Relaxed structures: AuIn2

Biaxial strain was applied to AuIn2 in the (110) plane. Positive strain is tensile. The atoms and the rest of the lattice relaxed, so that the only stress is the imposed one.

AuIn2 (Fm-3m), -0.5% biaxial strain in the (110) plane, relaxed in r2SCAN (our DFT code):
{"group": "Immm", "cell": {"a": 4.626, "b": 4.685, "c": 6.542}, "sites": [["Au", "2a", 0, 0, 0], ["In", "4j", 0, 0.5, 0.2481]]}

AuIn2 (Fm-3m), -0.5% biaxial strain in the (110) plane, relaxed in PBEsol (our DFT code):
{"group": "Immm", "cell": {"a": 4.605, "b": 4.659, "c": 6.512}, "sites": [["Au", "2a", 0, 0, 0], ["In", "4j", 0, 0.5, 0.2483]]}

AuIn2 (Fm-3m), -0.5% biaxial strain in the (110) plane, relaxed in r2SCAN+SOC (our DFT code):
{"group": "Immm", "cell": {"a": 4.61, "b": 4.668, "c": 6.519}, "sites": [["Au", "2a", 0, 0, 0], ["In", "4j", 0, 0.5, 0.2481]]}

AuIn2 (Fm-3m), -0.5% biaxial strain in the (110) plane, relaxed in r2SCAN-L (VASP):
{"group": "Immm", "cell": {"a": 4.688, "b": 4.745, "c": 6.63}, "sites": [["Au", "2a", 0, 0, 0], ["In", "4j", 0, 0.5, 0.248]]}

AuIn2 (Fm-3m), -0.5% biaxial strain in the (110) plane, relaxed in HSE06 (our DFT code):
{"group": "Immm", "cell": {"a": 4.632, "b": 4.68, "c": 6.551}, "sites": [["Au", "2a", 0, 0, 0], ["In", "4j", 0, 0.5, 0.2489]]}

AuIn2 (Fm-3m), -0.5% biaxial strain in the (110) plane, relaxed in LDA (SIESTA):
{"group": "Immm", "cell": {"a": 4.575, "b": 4.631, "c": 6.47}, "sites": [["Au", "2a", 0, 0, 0], ["In", "4j", 0, 0.5, 0.248]]}

AuIn2 (Fm-3m), +0.5% biaxial strain in the (110) plane, relaxed in r2SCAN (our DFT code):
{"group": "Immm", "cell": {"a": 4.619, "b": 4.673, "c": 6.608}, "sites": [["Au", "2a", 0, 0, 0], ["In", "4j", 0, 0.5, 0.2483]]}

AuIn2 (Fm-3m), +0.5% biaxial strain in the (110) plane, relaxed in PBEsol (our DFT code):
{"group": "Immm", "cell": {"a": 4.599, "b": 4.651, "c": 6.577}, "sites": [["Au", "2a", 0, 0, 0], ["In", "4j", 0, 0.5, 0.2485]]}

AuIn2 (Fm-3m), +0.5% biaxial strain in the (110) plane, relaxed in r2SCAN+SOC (our DFT code):
{"group": "Immm", "cell": {"a": 4.601, "b": 4.656, "c": 6.585}, "sites": [["Au", "2a", 0, 0, 0], ["In", "4j", 0, 0.5, 0.2482]]}

AuIn2 (Fm-3m), +0.5% biaxial strain in the (110) plane, relaxed in r2SCAN-L (VASP):
{"group": "Immm", "cell": {"a": 4.688, "b": 4.736, "c": 6.697}, "sites": [["Au", "2a", 0, 0, 0], ["In", "4j", 0, 0.5, 0.2485]]}

AuIn2 (Fm-3m), +0.5% biaxial strain in the (110) plane, relaxed in HSE06 (our DFT code):
{"group": "Immm", "cell": {"a": 4.628, "b": 4.679, "c": 6.617}, "sites": [["Au", "2a", 0, 0, 0], ["In", "4j", 0, 0.5, 0.2488]]}

AuIn2 (Fm-3m), +0.5% biaxial strain in the (110) plane, relaxed in LDA (SIESTA):
{"group": "Immm", "cell": {"a": 4.567, "b": 4.621, "c": 6.535}, "sites": [["Au", "2a", 0, 0, 0], ["In", "4j", 0, 0.5, 0.2482]]}

AuIn2 (Fm-3m), +1% biaxial strain in the (110) plane, relaxed in r2SCAN (our DFT code):
{"group": "Immm", "cell": {"a": 4.595, "b": 4.696, "c": 6.641}, "sites": [["Au", "2a", 0, 0, 0], ["In", "4j", 0, 0.5, 0.247]]}

AuIn2 (Fm-3m), +1% biaxial strain in the (110) plane, relaxed in PBEsol (our DFT code):
{"group": "Immm", "cell": {"a": 4.576, "b": 4.674, "c": 6.61}, "sites": [["Au", "2a", 0, 0, 0], ["In", "4j", 0, 0.5, 0.2472]]}

AuIn2 (Fm-3m), +1% biaxial strain in the (110) plane, relaxed in PBEsol+D3 (GPAW):
{"group": "Immm", "cell": {"a": 4.513, "b": 4.62, "c": 6.533}, "sites": [["Au", "2a", 0, 0, 0], ["In", "4j", 0, 0.5, 0.2464]]}

AuIn2 (Fm-3m), +1% biaxial strain in the (110) plane, relaxed in r2SCAN+SOC (our DFT code):
{"group": "Immm", "cell": {"a": 4.576, "b": 4.679, "c": 6.617}, "sites": [["Au", "2a", 0, 0, 0], ["In", "4j", 0, 0.5, 0.2468]]}

AuIn2 (Fm-3m), +1% biaxial strain in the (110) plane, relaxed in r2SCAN-L (VASP):
{"group": "Immm", "cell": {"a": 4.663, "b": 4.759, "c": 6.73}, "sites": [["Au", "2a", 0, 0, 0], ["In", "4j", 0, 0.5, 0.2473]]}

AuIn2 (Fm-3m), +1% biaxial strain in the (110) plane, relaxed in HSE06 (our DFT code):
{"group": "Immm", "cell": {"a": 4.606, "b": 4.702, "c": 6.65}, "sites": [["Au", "2a", 0, 0, 0], ["In", "4j", 0, 0.5, 0.2477]]}

AuIn2 (Fm-3m), +1% biaxial strain in the (110) plane, relaxed in LDA (SIESTA):
{"group": "Immm", "cell": {"a": 4.542, "b": 4.644, "c": 6.567}, "sites": [["Au", "2a", 0, 0, 0], ["In", "4j", 0, 0.5, 0.2467]]}

AuIn2 (Fm-3m), +1% biaxial strain in the (110) plane, other dimensions held, relaxed in r2SCAN (our DFT code):
{"group": "Immm", "cell": {"a": 4.649, "b": 4.696, "c": 6.641}, "sites": [["Au", "2a", 0, 0, 0], ["In", "4j", 0, 0.5, 0.2486]]}

AuIn2 (Fm-3m), +1% biaxial strain in the (110) plane, other dimensions held, relaxed in PBEsol (our DFT code):
{"group": "Immm", "cell": {"a": 4.628, "b": 4.674, "c": 6.61}, "sites": [["Au", "2a", 0, 0, 0], ["In", "4j", 0, 0.5, 0.2487]]}

AuIn2 (Fm-3m), +1% biaxial strain in the (110) plane, other dimensions held, relaxed in r2SCAN+SOC (our DFT code):
{"group": "Immm", "cell": {"a": 4.633, "b": 4.679, "c": 6.617}, "sites": [["Au", "2a", 0, 0, 0], ["In", "4j", 0, 0.5, 0.2486]]}

AuIn2 (Fm-3m), +1% biaxial strain in the (110) plane, other dimensions held, relaxed in r2SCAN-L (VASP):
{"group": "Immm", "cell": {"a": 4.712, "b": 4.759, "c": 6.73}, "sites": [["Au", "2a", 0, 0, 0], ["In", "4j", 0, 0.5, 0.2487]]}

AuIn2 (Fm-3m), +1% biaxial strain in the (110) plane, other dimensions held, relaxed in HSE06 (our DFT code):
{"group": "Immm", "cell": {"a": 4.655, "b": 4.702, "c": 6.65}, "sites": [["Au", "2a", 0, 0, 0], ["In", "4j", 0, 0.5, 0.2489]]}

AuIn2 (Fm-3m), +1% biaxial strain in the (110) plane, other dimensions held, relaxed in LDA (SIESTA):
{"group": "Immm", "cell": {"a": 4.598, "b": 4.644, "c": 6.567}, "sites": [["Au", "2a", 0, 0, 0], ["In", "4j", 0, 0.5, 0.2485]]}
